Relaxed structures: Al2GeSiO7

The amount of F in Al2GeSiO7 was varied, by putting it in place of one O atom (site 5 of 5) in cells of 44, 22 and 11 atoms. In each cell the atoms and the lattice relaxed.

F substituting for O (site 5 of 5) in Al2GeSiO7 (Cm), 3.57% F, spin-polarized, relaxed in r2SCAN:
44
Lattice="-4.4975 3.9036 5.0575 -4.4975 -3.9036 5.0575 3.6938 0 9.1881" pbc="T T T"
Si 0.534 0 1.786
O -0.604 0 2.909
Ge -2.366 0 3.01
O -2.466 -1.459 4.08
O -2.466 1.459 4.08
Al -4.211 -1.48 4.846
Al -4.211 1.48 4.846
O -0.412 -1.331 5.954
O -4.306 0 5.991
O -0.412 1.331 5.954
O -3.705 -2.549 6.109
O -3.705 2.549 6.109
Si -0.652 0 6.804
Ge 2.627 0 7.319
O -2.082 0 7.553
Ge -3.814 0 7.739
O 0.347 0 8.151
O -5.73 0 8.374
O -3.797 -1.475 8.846
O -3.797 1.475 8.846
Al 0.799 -1.469 9.287
Al 0.799 1.469 9.287
Al -2.269 -2.343 9.439
Al -2.269 2.343 9.439
Al -5.452 -1.531 9.729
Al -5.452 1.531 9.729
O 0.925 0 10.468
O -1.592 -1.317 10.644
O -1.592 1.317 10.644
O -5.5 0 10.824
Si -1.817 0 11.498
O -3.173 0 12.353
Ge -4.877 0 12.505
O -0.683 0 12.731
F -7.151 0 12.932
O -2.035 -2.376 13.52
O -2.035 2.376 13.52
O -5.164 -1.418 13.555
O -5.164 1.418 13.555
O -6.9 0 15.283
O -3.279 -1.322 15.612
O -3.279 1.322 15.612
Si -3.355 0 16.472
O -4.577 0 17.536

F substituting for O (site 5 of 5) in Al2GeSiO7 (Cm), 3.57% F, spin-polarized, relaxed in PBEsol:
44
Lattice="-4.5003 3.9128 5.0539 -4.5003 -3.9128 5.0539 3.717 0 9.2001" pbc="T T T"
Si 0.524 0 1.797
O -0.603 0 2.943
Ge -2.378 0 3.007
O -2.475 -1.469 4.079
O -2.475 1.469 4.079
Al -4.22 -1.493 4.839
Al -4.22 1.493 4.839
O -0.402 -1.341 5.954
O -4.301 0 5.98
O -0.402 1.341 5.954
O -3.706 -2.549 6.121
O -3.706 2.549 6.121
Si -0.641 0 6.801
Ge 2.632 0 7.315
O -2.059 0 7.591
Ge -3.806 0 7.733
O 0.385 0 8.14
O -5.728 0 8.378
O -3.794 -1.482 8.847
O -3.794 1.482 8.847
Al 0.808 -1.479 9.296
Al 0.808 1.479 9.296
Al -2.263 -2.352 9.436
Al -2.263 2.352 9.436
Al -5.458 -1.535 9.718
Al -5.458 1.535 9.718
O 0.952 0 10.465
O -1.548 -1.326 10.631
O -1.548 1.326 10.631
O -5.512 0 10.815
Si -1.79 0 11.484
O -3.153 0 12.341
Ge -4.864 0 12.491
O -0.659 0 12.732
F -7.154 0 12.955
O -2.03 -2.364 13.517
O -2.03 2.364 13.517
O -5.154 -1.42 13.552
O -5.154 1.42 13.552
O -6.894 0 15.315
O -3.26 -1.33 15.628
O -3.26 1.33 15.628
Si -3.344 0 16.487
O -4.559 0 17.572

F substituting for O (site 5 of 5) in Al2GeSiO7 (Cm), 7.14% F, spin-polarized, relaxed in r2SCAN:
22
Lattice="-1.7791 -3.8908 -4.6894 -1.7791 3.8908 -4.6894 6.2784 0 -0.5402" pbc="T T T"
O -0.124 0 -8.96
Si 3.207 0 -7.882
Ge 0.153 0 -7.02
O 1.9 0 -6.99
O 3.456 -2.447 -6.035
F -2.079 0 -5.956
O 3.456 2.447 -6.035
O 0.133 -1.524 -5.723
O 0.133 1.524 -5.723
Al 1.714 -2.389 -5.262
Al 1.714 2.389 -5.262
Al -1.382 -1.569 -4.737
Al -1.382 1.569 -4.737
O 2.26 -1.333 -3.977
O 2.26 1.333 -3.977
O -1.397 0 -3.727
O -0.934 -2.563 -3.399
O -0.934 2.563 -3.399
Si 2.074 0 -3.126
Ge 5.305 0 -2.477
O 0.774 0 -2.158
O 3.336 0 -2.005

F substituting for O (site 5 of 5) in Al2GeSiO7 (Cm), 7.14% F, spin-polarized, relaxed in PBEsol:
22
Lattice="-1.7905 -3.8993 -4.7038 -1.7905 3.8993 -4.7038 6.2946 0 -0.5327" pbc="T T T"
O -0.149 0 -8.982
Si 3.2 0 -7.899
Ge 0.148 0 -7.034
O 1.914 0 -6.962
O 3.451 -2.451 -6.048
F -2.063 0 -5.991
O 3.451 2.451 -6.048
O 0.12 -1.533 -5.738
O 0.12 1.533 -5.738
Al 1.706 -2.392 -5.277
Al 1.706 2.392 -5.277
Al -1.401 -1.576 -4.754
Al -1.401 1.576 -4.754
O 2.273 -1.342 -3.985
O 2.273 1.342 -3.985
O -1.412 0 -3.749
O -0.942 -2.562 -3.406
O -0.942 2.562 -3.406
Si 2.076 0 -3.137
Ge 5.313 0 -2.484
O 0.775 0 -2.157
O 3.341 0 -2.002

F substituting for O (site 5 of 5) in Al2GeSiO7 (Cm), 14.3% F, spin-polarized, relaxed in r2SCAN:
11
Lattice="-0.6569 0 6.1223 3.063 -3.9319 0.1106 3.063 3.9319 0.1106" pbc="T T T"
O 2.993 0 0.246
Al 3.417 -1.638 0.252
Al 3.417 1.638 0.252
O 3.688 -2.581 1.658
O 3.688 2.581 1.658
Si 0.859 0 2.358
F 2.346 0 2.95
O 0.022 0 3.766
Ge 4.488 0 4.535
O 1.378 -2.441 5.49
O 1.378 2.441 5.49

F substituting for O (site 5 of 5) in Al2GeSiO7 (Cm), 14.3% F, spin-polarized, relaxed in PBEsol:
11
Lattice="-0.5809 0 6.2228 3.0361 -3.9748 0.1475 3.0361 3.9748 0.1475" pbc="T T T"
O 3.001 0 0.243
Al 3.387 -1.661 0.321
Al 3.387 1.661 0.321
O 3.683 -2.615 1.722
O 3.683 2.615 1.722
Si 0.867 0 2.391
F 2.371 0 2.974
O 0.022 0 3.798
Ge 4.447 0 4.728
O 1.449 -2.451 5.628
O 1.449 2.451 5.628
